Crystal record: TiRu2Ir (P4/mmm)

TiRu2Ir was derived from NbRu2Ir (P4/mmm; itself made from NbRu3 by substitution) by replacing Nb by Ti.

We optimised the atoms and lattice with plane-wave PBEsol in GPAW, keeping the symmetry. For comparison we relaxed it with the machine-learned potential MACE-MPA-0 and PBE (VASP).

Computing times, on virtual CPUs of a shared server
Method | k-points | One run
PBEsol (GPAW) | 10×10×10 | 91 s on 2 CPUs
PBE (VASP) | 10×10×10 | not given
r2SCAN (VASP) | 10×10×10 | not given
MACE-MPA-0 | n/a | under 1 s on 1 CPU
One run is the wall time to compute the 4-atom cell from scratch, at fixed geometry with those k-points, plus any analysis of its bands, orbitals and charges, which differs between methods.

The density of states is a broadened average over interpolated bands, and can be 20% or more from the value at the Fermi level itself. The Fermi velocity is from interpolated bands, which at times puts it 10 to 20% too low.

{"space_group": "P4/mmm (No. 123)", "abc_angstrom": [3.804, 3.804, 3.835], "angles": [90, 90, 90], "sites": [["Ti", "1a", 0, 0, 0], ["Ru", "2e", 0, 0.5, 0.5], ["Ir", "1c", 0.5, 0.5, 0]]}

Property | PBEsol | MACE-MPA-0 | PBE
Formation energy (eV/atom) | −0.377 | −0.404 | −0.382
Volume per atom (Å³) | 13.87 | 14.42 | 14.32
Bulk modulus (GPa) | n/a | 259 | n/a
Density of states at E_F (states/eV per atom) | 1.12 | n/a | 1.17
Mean Fermi velocity (10⁵ m/s) | 4.2 | n/a | 4.1

It has no band gap in PBEsol.

At 0 K, MACE-MPA-0 finds it unstable, with imaginary vibration in a supercell of 32 atoms (down to 31i cm⁻¹).